Relaxed structures: Y2HfZrN4

One point defect at a time was put into Y2HfZrN4: Y vacancy (site 1 of 2); Hf-on-Zr antisite; Hf vacancy. The perfect cell has 64 atoms. Its lattice was held, and the atoms relaxed.

A neutral Y vacancy (site 1 of 2) in Y2HfZrN4 (P2/m), 64-atom cell, relaxed in r2SCAN:
{"group": "C2/m", "cell": {"a": 13.369, "b": 13.243, "c": 9.408, "beta": 90.71}, "sites": [["Hf", "8j", 0.1238, 0.1218, 0.7544], ["Hf", "8j", 0.126, 0.374, 0.752], ["N", "4i", 0.0084, 0.5, 0.7439], ["N", "4i", 0.0111, 0, 0.7361], ["N", "4i", 0.2419, 0, 0.7557], ["N", "4i", 0.2429, 0.5, 0.758], ["N", "8j", 0.0087, 0.2484, 0.7452], ["N", "8j", 0.1187, 0.375, 0.5086], ["N", "8j", 0.1187, 0.1251, 0.5061], ["N", "8j", 0.1302, 0.374, 0.9913], ["N", "8j", 0.1368, 0.1277, 0.9886], ["N", "8j", 0.2428, 0.2513, 0.756], ["Y", "2b", 0, 0.5, 0], ["Y", "4f", 0.25, 0.25, 0.5], ["Y", "4g", 0, 0.2434, 0], ["Y", "4i", 0.249, 0, 0.4988], ["Y", "8j", 0.1215, 0.1216, 0.243], ["Y", "8j", 0.1249, 0.3739, 0.249], ["Zr", "2c", 0, 0, 0.5], ["Zr", "2d", 0, 0.5, 0.5], ["Zr", "4e", 0.25, 0.25, 0], ["Zr", "4h", 0, 0.248, 0.5], ["Zr", "4i", 0.2459, 0, 0.998]]}

A neutral Y vacancy (site 1 of 2) in Y2HfZrN4 (P2/m), 64-atom cell, relaxed in PBEsol:
{"group": "C2/m", "cell": {"a": 13.274, "b": 13.147, "c": 9.342, "beta": 90.71}, "sites": [["Hf", "8j", 0.1239, 0.1221, 0.7541], ["Hf", "8j", 0.1259, 0.3741, 0.7518], ["N", "4i", 0.0081, 0.5, 0.7439], ["N", "4i", 0.0107, 0, 0.7367], ["N", "4i", 0.2424, 0, 0.7557], ["N", "4i", 0.2432, 0.5, 0.7579], ["N", "8j", 0.0084, 0.2485, 0.7451], ["N", "8j", 0.1187, 0.375, 0.5083], ["N", "8j", 0.1188, 0.125, 0.5059], ["N", "8j", 0.1302, 0.374, 0.9918], ["N", "8j", 0.1364, 0.1274, 0.9891], ["N", "8j", 0.2431, 0.2512, 0.756], ["Y", "2b", 0, 0.5, 0], ["Y", "4f", 0.25, 0.25, 0.5], ["Y", "4g", 0, 0.2436, 0], ["Y", "4i", 0.2491, 0, 0.4988], ["Y", "8j", 0.1217, 0.1217, 0.2434], ["Y", "8j", 0.1249, 0.374, 0.2491], ["Zr", "2c", 0, 0, 0.5], ["Zr", "2d", 0, 0.5, 0.5], ["Zr", "4e", 0.25, 0.25, 0], ["Zr", "4h", 0, 0.2482, 0.5], ["Zr", "4i", 0.2462, 0, 0.9981]]}

A neutral Hf-on-Zr antisite in Y2HfZrN4 (P2/m), 64-atom cell, relaxed in r2SCAN:
{"group": "C2/m", "cell": {"a": 13.369, "b": 13.243, "c": 9.408, "beta": 90.71}, "sites": [["Hf", "2b", 0, 0.5, 0], ["Hf", "8j", 0.125, 0.1251, 0.2499], ["Hf", "8j", 0.1252, 0.3748, 0.2505], ["N", "4i", 0.0079, 0.5, 0.2409], ["N", "4i", 0.0085, 0, 0.2443], ["N", "4i", 0.2415, 0.5, 0.2558], ["N", "4i", 0.2418, 0, 0.2557], ["N", "8j", 0.0085, 0.25, 0.244], ["N", "8j", 0.1173, 0.3768, 0.0082], ["N", "8j", 0.119, 0.1253, 0.0086], ["N", "8j", 0.1308, 0.3752, 0.4911], ["N", "8j", 0.1311, 0.1249, 0.4913], ["N", "8j", 0.2415, 0.2502, 0.2554], ["Y", "2c", 0, 0, 0.5], ["Y", "2d", 0, 0.5, 0.5], ["Y", "4e", 0.25, 0.25, 0], ["Y", "4h", 0, 0.25, 0.5], ["Y", "4i", 0.2496, 0, 0], ["Y", "8j", 0.125, 0.125, 0.75], ["Y", "8j", 0.1253, 0.3747, 0.7494], ["Zr", "2a", 0, 0, 0], ["Zr", "4f", 0.25, 0.25, 0.5], ["Zr", "4g", 0, 0.2495, 0], ["Zr", "4i", 0.2499, 0.5, 0.4999]]}

A neutral Hf-on-Zr antisite in Y2HfZrN4 (P2/m), 64-atom cell, relaxed in PBEsol:
{"group": "C2/m", "cell": {"a": 13.274, "b": 13.147, "c": 9.342, "beta": 90.71}, "sites": [["Hf", "2b", 0, 0.5, 0], ["Hf", "8j", 0.125, 0.125, 0.2499], ["Hf", "8j", 0.1252, 0.3748, 0.2504], ["N", "4i", 0.0077, 0.5, 0.2414], ["N", "4i", 0.0081, 0, 0.2442], ["N", "4i", 0.2419, 0.5, 0.2559], ["N", "4i", 0.2421, 0, 0.2558], ["N", "8j", 0.0081, 0.25, 0.244], ["N", "8j", 0.1176, 0.3764, 0.0079], ["N", "8j", 0.119, 0.1252, 0.0082], ["N", "8j", 0.1309, 0.3752, 0.4916], ["N", "8j", 0.1311, 0.1249, 0.4917], ["N", "8j", 0.2419, 0.2501, 0.2555], ["Y", "2c", 0, 0, 0.5], ["Y", "2d", 0, 0.5, 0.5], ["Y", "4e", 0.25, 0.25, 0], ["Y", "4h", 0, 0.25, 0.5], ["Y", "4i", 0.2497, 0, 0], ["Y", "8j", 0.125, 0.125, 0.75], ["Y", "8j", 0.1252, 0.3748, 0.7496], ["Zr", "2a", 0, 0, 0], ["Zr", "4f", 0.25, 0.25, 0.5], ["Zr", "4g", 0, 0.2496, 0], ["Zr", "4i", 0.2499, 0.5, 0.5]]}

A neutral Hf vacancy in Y2HfZrN4 (P2/m), 64-atom cell, relaxed in r2SCAN:
{"group": "C2/m", "cell": {"a": 13.369, "b": 13.243, "c": 9.408, "beta": 90.71}, "sites": [["Hf", "2b", 0, 0.5, 0], ["Hf", "4f", 0.25, 0.25, 0.5], ["Hf", "4g", 0, 0.244, 0], ["Hf", "4i", 0.2485, 0, 0.5007], ["N", "4i", 0.0061, 0.5, 0.2413], ["N", "4i", 0.0097, 0, 0.2584], ["N", "4i", 0.2431, 0, 0.2576], ["N", "4i", 0.2452, 0.5, 0.2574], ["N", "8j", 0.006, 0.2494, 0.241], ["N", "8j", 0.1173, 0.3768, 0.0065], ["N", "8j", 0.123, 0.135, 0.0093], ["N", "8j", 0.1334, 0.3749, 0.4941], ["N", "8j", 0.134, 0.1254, 0.4956], ["N", "8j", 0.2444, 0.251, 0.2597], ["Y", "2c", 0, 0, 0.5], ["Y", "2d", 0, 0.5, 0.5], ["Y", "4e", 0.25, 0.25, 0], ["Y", "4h", 0, 0.249, 0.5], ["Y", "4i", 0.2437, 0, 0.001], ["Y", "8j", 0.1215, 0.1226, 0.7558], ["Y", "8j", 0.1255, 0.3745, 0.7511], ["Zr", "8j", 0.1219, 0.1221, 0.2439], ["Zr", "8j", 0.1261, 0.3748, 0.2485]]}

A neutral Hf vacancy in Y2HfZrN4 (P2/m), 64-atom cell, relaxed in PBEsol:
{"group": "C2/m", "cell": {"a": 13.274, "b": 13.147, "c": 9.342, "beta": 90.71}, "sites": [["Hf", "2b", 0, 0.5, 0], ["Hf", "4f", 0.25, 0.25, 0.5], ["Hf", "4g", 0, 0.2444, 0], ["Hf", "4i", 0.2486, 0, 0.5007], ["N", "4i", 0.0061, 0.5, 0.2417], ["N", "4i", 0.0095, 0, 0.2576], ["N", "4i", 0.2432, 0, 0.2575], ["N", "4i", 0.2451, 0.5, 0.2571], ["N", "8j", 0.0061, 0.2495, 0.2415], ["N", "8j", 0.1176, 0.3767, 0.0065], ["N", "8j", 0.1229, 0.1344, 0.0092], ["N", "8j", 0.133, 0.3749, 0.494], ["N", "8j", 0.1336, 0.1254, 0.4955], ["N", "8j", 0.2444, 0.251, 0.2592], ["Y", "2c", 0, 0, 0.5], ["Y", "2d", 0, 0.5, 0.5], ["Y", "4e", 0.25, 0.25, 0], ["Y", "4h", 0, 0.2491, 0.5], ["Y", "4i", 0.244, 0, 0.0011], ["Y", "8j", 0.1216, 0.1228, 0.7556], ["Y", "8j", 0.1255, 0.3746, 0.751], ["Zr", "8j", 0.1221, 0.1223, 0.2444], ["Zr", "8j", 0.1261, 0.3748, 0.2486]]}
